Relaxed structures: SiC

In SiC, one Si atom in 18 was replaced by Al, P or Sb. All runs used one cell of 36 atoms, in which the atoms and the lattice relaxed.

Al substituting for Si in SiC (P63mc), 1 in 18, spin-polarized, relaxed in PBEsol (VASP):
{"group": "R3m", "cell": {"a": 9.253, "c": 15.221}, "sites": [["Al", "3a", 0, 0, 0.2775], ["C", "3a", 0, 0, 0.1473], ["C", "3a", 0, 0, 0.4859], ["C", "3a", 0, 0, 0.8193], ["C", "9b", 0.1007, 0.5503, 0.9886], ["C", "9b", 0.1101, 0.555, 0.652], ["C", "9b", 0.1107, 0.5553, 0.3194], ["C", "18c", 0.0001, 0.3328, 0.1532], ["Si", "3a", 0, 0, 0.611], ["Si", "3a", 0, 0, 0.9447], ["Si", "9b", 0.1095, 0.5548, 0.111], ["Si", "9b", 0.1106, 0.2213, 0.1104], ["Si", "9b", 0.1107, 0.5554, 0.4445], ["Si", "18c", 0.0004, 0.3345, 0.9446]]}

Sb substituting for Si in SiC (P63mc), 1 in 18, relaxed in PBEsol (VASP):
{"group": "R3m", "cell": {"a": 9.332, "c": 15.229}, "sites": [["C", "3a", 0, 0, 0.1406], ["C", "3a", 0, 0, 0.4843], ["C", "3a", 0, 0, 0.8192], ["C", "9b", 0.0893, 0.5447, 0.9903], ["C", "9b", 0.1092, 0.5546, 0.6513], ["C", "9b", 0.111, 0.222, 0.6527], ["C", "18c", 0.0014, 0.3344, 0.8199], ["Sb", "3a", 0, 0, 0.2781], ["Si", "3a", 0, 0, 0.6111], ["Si", "3a", 0, 0, 0.9445], ["Si", "9b", 0.1068, 0.5534, 0.7752], ["Si", "9b", 0.1072, 0.5536, 0.1142], ["Si", "9b", 0.111, 0.222, 0.7781], ["Si", "18c", 0.0003, 0.3374, 0.2779]]}
